Relaxed structures: NbAs2

Biaxial strain was applied to NbAs2 in the (100) plane. Positive strain is tensile. The atoms and the rest of the lattice relaxed, so that the only stress is the imposed one.

NbAs2 (C2/m), relaxed in N12 (VASP):
{"group": "C2/m", "cell": {"a": 9.281, "b": 3.306, "c": 7.699, "beta": 119.23}, "sites": [["As", "4i", 0.0948, 0.5, 0.8896], ["As", "4i", 0.1403, 0, 0.5275], ["Nb", "4i", 0.1569, 0, 0.1957]]}

NbAs2 (C2/m), relaxed in rev-vdW-DF2 (CP2K):
{"group": "C2/m", "cell": {"a": 9.494, "b": 3.425, "c": 7.889, "beta": 119.52}, "sites": [["As", "4i", 0.0941, 0.5, 0.8918], ["As", "4i", 0.1414, 0, 0.5286], ["Nb", "4i", 0.1567, 0, 0.1954]]}

NbAs2 (C2/m), -3% biaxial strain in the (100) plane, relaxed in N12 (VASP):
{"group": "C2/m", "cell": {"a": 9.315, "b": 3.207, "c": 7.468, "beta": 117.84}, "sites": [["As", "4i", 0.0932, 0.5, 0.8839], ["As", "4i", 0.1394, 0, 0.5302], ["Nb", "4i", 0.1573, 0, 0.1953]]}

NbAs2 (C2/m), -3% biaxial strain in the (100) plane, relaxed in HISS+SOC (our DFT code):
{"group": "C2/m", "cell": {"a": 9.285, "b": 3.279, "c": 7.532, "beta": 118.18}, "sites": [["As", "4i", 0.0928, 0.5, 0.8874], ["As", "4i", 0.1388, 0, 0.5299], ["Nb", "4i", 0.1569, 0, 0.1956]]}

NbAs2 (C2/m), -1.5% biaxial strain in the (100) plane, relaxed in r2SCAN (our DFT code):
{"group": "C2/m", "cell": {"a": 9.387, "b": 3.367, "c": 7.721, "beta": 118.78}, "sites": [["As", "4i", 0.094, 0.5, 0.8919], ["As", "4i", 0.1402, 0, 0.5297], ["Nb", "4i", 0.1575, 0, 0.1964]]}

NbAs2 (C2/m), -1.5% biaxial strain in the (100) plane, relaxed in PBEsol (our DFT code):
{"group": "C2/m", "cell": {"a": 9.354, "b": 3.312, "c": 7.655, "beta": 118.69}, "sites": [["As", "4i", 0.0944, 0.5, 0.889], ["As", "4i", 0.1407, 0, 0.5295], ["Nb", "4i", 0.1566, 0, 0.1953]]}

NbAs2 (C2/m), -1.5% biaxial strain in the (100) plane, relaxed in N12 (VASP):
{"group": "C2/m", "cell": {"a": 9.294, "b": 3.256, "c": 7.583, "beta": 118.54}, "sites": [["As", "4i", 0.0942, 0.5, 0.8869], ["As", "4i", 0.1399, 0, 0.5289], ["Nb", "4i", 0.1569, 0, 0.1955]]}

NbAs2 (C2/m), -1.5% biaxial strain in the (100) plane, relaxed in HISS+SOC (our DFT code):
{"group": "C2/m", "cell": {"a": 9.302, "b": 3.33, "c": 7.648, "beta": 118.87}, "sites": [["As", "4i", 0.0939, 0.5, 0.891], ["As", "4i", 0.1392, 0, 0.5288], ["Nb", "4i", 0.1573, 0, 0.1962]]}

NbAs2 (C2/m), +1.5% biaxial strain in the (100) plane, relaxed in r2SCAN (our DFT code):
{"group": "C2/m", "cell": {"a": 9.366, "b": 3.47, "c": 7.957, "beta": 120.22}, "sites": [["As", "4i", 0.0954, 0.5, 0.8977], ["As", "4i", 0.141, 0, 0.5279], ["Nb", "4i", 0.1575, 0, 0.1967]]}

NbAs2 (C2/m), +1.5% biaxial strain in the (100) plane, relaxed in PBEsol (our DFT code):
{"group": "C2/m", "cell": {"a": 9.321, "b": 3.413, "c": 7.889, "beta": 120.12}, "sites": [["As", "4i", 0.0955, 0.5, 0.8948], ["As", "4i", 0.1416, 0, 0.5274], ["Nb", "4i", 0.157, 0, 0.1958]]}

NbAs2 (C2/m), +1.5% biaxial strain in the (100) plane, relaxed in N12 (VASP):
{"group": "C2/m", "cell": {"a": 9.268, "b": 3.356, "c": 7.814, "beta": 119.93}, "sites": [["As", "4i", 0.095, 0.5, 0.8923], ["As", "4i", 0.1407, 0, 0.5264], ["Nb", "4i", 0.1571, 0, 0.1959]]}

NbAs2 (C2/m), +1.5% biaxial strain in the (100) plane, relaxed in HISS+SOC (our DFT code):
{"group": "C2/m", "cell": {"a": 9.282, "b": 3.431, "c": 7.881, "beta": 120.21}, "sites": [["As", "4i", 0.0952, 0.5, 0.8966], ["As", "4i", 0.14, 0, 0.5269], ["Nb", "4i", 0.1573, 0, 0.1965]]}

NbAs2 (C2/m), +3% biaxial strain in the (100) plane, relaxed in r2SCAN (our DFT code):
{"group": "C2/m", "cell": {"a": 9.364, "b": 3.521, "c": 8.074, "beta": 120.93}, "sites": [["As", "4i", 0.096, 0.5, 0.9005], ["As", "4i", 0.1413, 0, 0.527], ["Nb", "4i", 0.1577, 0, 0.1968]]}

NbAs2 (C2/m), +3% biaxial strain in the (100) plane, relaxed in PBEsol (our DFT code):
{"group": "C2/m", "cell": {"a": 9.315, "b": 3.463, "c": 8.005, "beta": 120.88}, "sites": [["As", "4i", 0.0958, 0.5, 0.8975], ["As", "4i", 0.1419, 0, 0.5263], ["Nb", "4i", 0.1574, 0, 0.196]]}

NbAs2 (C2/m), +3% biaxial strain in the (100) plane, relaxed in N12 (VASP):
{"group": "C2/m", "cell": {"a": 9.259, "b": 3.405, "c": 7.93, "beta": 120.66}, "sites": [["As", "4i", 0.0953, 0.5, 0.895], ["As", "4i", 0.141, 0, 0.5253], ["Nb", "4i", 0.1575, 0, 0.1961]]}

NbAs2 (C2/m), +3% biaxial strain in the (100) plane, relaxed in HISS+SOC (our DFT code):
{"group": "C2/m", "cell": {"a": 9.278, "b": 3.482, "c": 7.998, "beta": 120.94}, "sites": [["As", "4i", 0.0956, 0.5, 0.8991], ["As", "4i", 0.1404, 0, 0.5258], ["Nb", "4i", 0.1577, 0, 0.1967]]}

NbAs2 (C2/m), +3% biaxial strain in the (100) plane, relaxed in rev-vdW-DF2 (CP2K):
{"group": "C2/m", "cell": {"a": 9.476, "b": 3.528, "c": 8.126, "beta": 121.01}, "sites": [["As", "4i", 0.0951, 0.5, 0.8972], ["As", "4i", 0.1421, 0, 0.5269], ["Nb", "4i", 0.1574, 0, 0.1958]]}

NbAs2 (C2/m), +3% biaxial strain in the (100) plane, other dimensions held, relaxed in r2SCAN (our DFT code):
{"group": "C2/m", "cell": {"a": 9.442, "b": 3.521, "c": 8.074, "beta": 120.24}, "sites": [["As", "4i", 0.0958, 0.5, 0.9005], ["As", "4i", 0.1418, 0, 0.5283], ["Nb", "4i", 0.1572, 0, 0.1967]]}

NbAs2 (C2/m), +3% biaxial strain in the (100) plane, other dimensions held, relaxed in PBEsol (our DFT code):
{"group": "C2/m", "cell": {"a": 9.402, "b": 3.463, "c": 8.005, "beta": 120.13}, "sites": [["As", "4i", 0.0958, 0.5, 0.8977], ["As", "4i", 0.1425, 0, 0.5278], ["Nb", "4i", 0.1566, 0, 0.1959]]}

NbAs2 (C2/m), +3% biaxial strain in the (100) plane, other dimensions held, relaxed in N12 (VASP):
{"group": "C2/m", "cell": {"a": 9.349, "b": 3.405, "c": 7.93, "beta": 119.92}, "sites": [["As", "4i", 0.0954, 0.5, 0.8952], ["As", "4i", 0.1415, 0, 0.5267], ["Nb", "4i", 0.1568, 0, 0.1959]]}

NbAs2 (C2/m), +3% biaxial strain in the (100) plane, other dimensions held, relaxed in HISS+SOC (our DFT code):
{"group": "C2/m", "cell": {"a": 9.357, "b": 3.482, "c": 7.998, "beta": 120.27}, "sites": [["As", "4i", 0.0955, 0.5, 0.8992], ["As", "4i", 0.1406, 0, 0.527], ["Nb", "4i", 0.1571, 0, 0.1966]]}
